Relaxed structures: CaLiGa3

Superlattices of CaLiGa3 and CaCdGa3 were built with (001) interfaces. Each has n planes of Li and then n of Cd, and n was varied. Each stands free: its atoms and lattice relaxed, so the two kinds of layer share one in-plane lattice. The two pure crystals are given unstrained, in the same structure.

Ca2LiCdGa6 (P-4m2), 1 + 1 superlattice, relaxed in PBEsol:
{"group": "P-4m2", "cell": {"a": 4.218, "c": 11.082}, "sites": [["Ca", "2g", 0, 0.5, 0.2536], ["Cd", "1a", 0, 0, 0], ["Ga", "1b", 0.5, 0.5, 0], ["Ga", "1d", 0, 0, 0.5], ["Ga", "2g", 0, 0.5, 0.6319], ["Ga", "2g", 0, 0.5, 0.8523], ["Li", "1c", 0.5, 0.5, 0.5]]}

Ca2LiCdGa6 (P-4m2), 2 + 2 superlattice, relaxed in r2SCAN:
{"group": "P-4m2", "cell": {"a": 4.248, "c": 22.302}, "sites": [["Ca", "1b", 0.5, 0.5, 0], ["Ca", "1c", 0.5, 0.5, 0.5], ["Ca", "2e", 0, 0, 0.2552], ["Cd", "2g", 0, 0.5, 0.1273], ["Ga", "2e", 0, 0, 0.0546], ["Ga", "2e", 0, 0, 0.4445], ["Ga", "2f", 0.5, 0.5, 0.201], ["Ga", "2f", 0.5, 0.5, 0.311], ["Ga", "2g", 0, 0.5, 0.3772], ["Ga", "2g", 0, 0.5, 0.8725], ["Li", "2g", 0, 0.5, 0.6229]]}

Ca2LiCdGa6 (P-4m2), 2 + 2 superlattice, relaxed in PBEsol:
{"group": "P-4m2", "cell": {"a": 4.214, "c": 22.219}, "sites": [["Ca", "1b", 0.5, 0.5, 0], ["Ca", "1c", 0.5, 0.5, 0.5], ["Ca", "2e", 0, 0, 0.2548], ["Cd", "2g", 0, 0.5, 0.1274], ["Ga", "2e", 0, 0, 0.0545], ["Ga", "2e", 0, 0, 0.4445], ["Ga", "2f", 0.5, 0.5, 0.2013], ["Ga", "2f", 0.5, 0.5, 0.3112], ["Ga", "2g", 0, 0.5, 0.3773], ["Ga", "2g", 0, 0.5, 0.8724], ["Li", "2g", 0, 0.5, 0.6228]]}
